Relaxed structures: RuPtCu2Al4

The amount of Fe in RuPtCu2Al4 was varied, by putting it in place of one Al atom (site 1 of 3) in cells of 32 and 8 atoms. In each cell the atoms and the lattice relaxed.

Fe substituting for Al (site 1 of 3) in RuPtCu2Al4 (Cmm2), 6.25% Fe, spin-polarized, relaxed in PBE (VASP):
32
Lattice="-5.1097 0.0099 -5.2294 5.1097 -0.0099 -5.2294 -5.0938 -8.2114 0" pbc="T T T"
Cu -3.82 -6.159 -10.408
Cu -1.273 -2.053 -10.445
Ru -2.542 -4.079 -8.778
Ru -0.005 -0.027 -8.778
Al -1.343 -6.186 -7.877
Al -6.298 -6.131 -7.877
Al -1.273 -2.053 -7.875
Fe -3.82 -6.159 -7.845
Pt -7.641 -8.196 -6.898
Pt 0 -4.121 -6.898
Pt -5.146 -4.014 -6.878
Pt 2.599 -0.092 -6.878
Al -5.054 -8.185 -6.142
Al -2.587 -4.132 -6.142
Cu -6.374 -6.157 -5.223
Cu -3.82 -6.159 -5.238
Cu -1.267 -6.16 -5.223
Cu -1.273 -2.053 -5.234
Cu 1.269 -2.063 -5.21
Cu -3.816 -2.042 -5.21
Al -7.657 -8.177 -4.303
Al -5.107 -4.1 -4.322
Al 0.016 -4.14 -4.303
Al 2.56 -0.006 -4.322
Ru -5.085 -8.205 -3.543
Ru -2.556 -4.112 -3.543
Al -1.273 -2.053 -2.68
Al -3.82 -6.159 -2.646
Al -3.83 -2.058 -2.646
Al 1.284 -2.048 -2.646
Al -2.558 -4.099 -0.896
Al 0.011 -0.007 -0.896

Fe substituting for Al (site 1 of 3) in RuPtCu2Al4 (Cmm2), 25% Fe, spin-polarized, relaxed in PBE (VASP):
8
Lattice="2.56 -4.1395 0 2.5098 4.1081 0 0 0 5.2062" pbc="T T T"
Cu 1.28 -2.07 0.023
Al 2.535 -0.016 0.97
Ru 0 0 1.631
Al 1.28 -2.07 2.579
Fe 1.255 2.054 2.56
Pt 2.535 -0.016 3.608
Al 0 0 4.253
Cu 1.255 2.054 5.202
